Relaxed structures: La2HfO5

In La2HfO5, every La atom was replaced by Sc, Y or Lu. Each began in the structure of La2HfO5, and the atoms and the lattice relaxed within its symmetry.

La2HfO5 (Cmcm), relaxed in r2SCAN:
{"group": "Cmcm", "cell": {"a": 4.194, "b": 12.028, "c": 11.141}, "sites": [["Hf", "4c", 0, 0.1689, 0.25], ["La", "8f", 0, 0.1386, 0.5719], ["O", "4c", 0, 0.2839, 0.75], ["O", "8f", 0, 0.0504, 0.1204], ["O", "8f", 0, 0.2806, 0.0966]]}

La2HfO5 (Cmcm), relaxed in PBEsol:
{"group": "Cmcm", "cell": {"a": 4.174, "b": 11.952, "c": 11.06}, "sites": [["Hf", "4c", 0, 0.1695, 0.25], ["La", "8f", 0, 0.1388, 0.5715], ["O", "4c", 0, 0.2821, 0.75], ["O", "8f", 0, 0.0501, 0.12], ["O", "8f", 0, 0.2804, 0.0951]]}

Y2HfO5 (Cmcm), relaxed in r2SCAN:
{"group": "Cmcm", "cell": {"a": 4.091, "b": 11.188, "c": 10.835}, "sites": [["Hf", "4c", 0, 0.1769, 0.25], ["O", "4c", 0, 0.2653, 0.75], ["O", "8f", 0, 0.0487, 0.1191], ["O", "8f", 0, 0.2909, 0.0875], ["Y", "8f", 0, 0.1395, 0.5662]]}

Y2HfO5 (Cmcm), relaxed in PBEsol:
{"group": "Cmcm", "cell": {"a": 4.071, "b": 11.14, "c": 10.778}, "sites": [["Hf", "4c", 0, 0.1774, 0.25], ["O", "4c", 0, 0.2643, 0.75], ["O", "8f", 0, 0.0484, 0.1189], ["O", "8f", 0, 0.2908, 0.0868], ["Y", "8f", 0, 0.1395, 0.5658]]}

Lu2HfO5 (Cmcm), relaxed in PBEsol:
{"group": "Cmcm", "cell": {"a": 4.032, "b": 10.898, "c": 10.683}, "sites": [["Hf", "4c", 0, 0.1803, 0.25], ["Lu", "8f", 0, 0.1393, 0.564], ["O", "4c", 0, 0.2585, 0.75], ["O", "8f", 0, 0.048, 0.1185], ["O", "8f", 0, 0.2944, 0.0841]]}

Y2HfO5 (Cmcm), held on the lattice of La2HfO5, relaxed in r2SCAN:
{"group": "Cmcm", "cell": {"a": 4.194, "b": 12.028, "c": 11.141}, "sites": [["Hf", "4c", 0, 0.1726, 0.25], ["O", "4c", 0, 0.27, 0.75], ["O", "8f", 0, 0.0523, 0.1179], ["O", "8f", 0, 0.2863, 0.0869], ["Y", "8f", 0, 0.1411, 0.5617]]}

Y2HfO5 (Cmcm), held on the lattice of La2HfO5, relaxed in PBEsol:
{"group": "Cmcm", "cell": {"a": 4.174, "b": 11.952, "c": 11.06}, "sites": [["Hf", "4c", 0, 0.1732, 0.25], ["O", "4c", 0, 0.2689, 0.75], ["O", "8f", 0, 0.0517, 0.1177], ["O", "8f", 0, 0.2862, 0.0863], ["Y", "8f", 0, 0.1411, 0.5614]]}
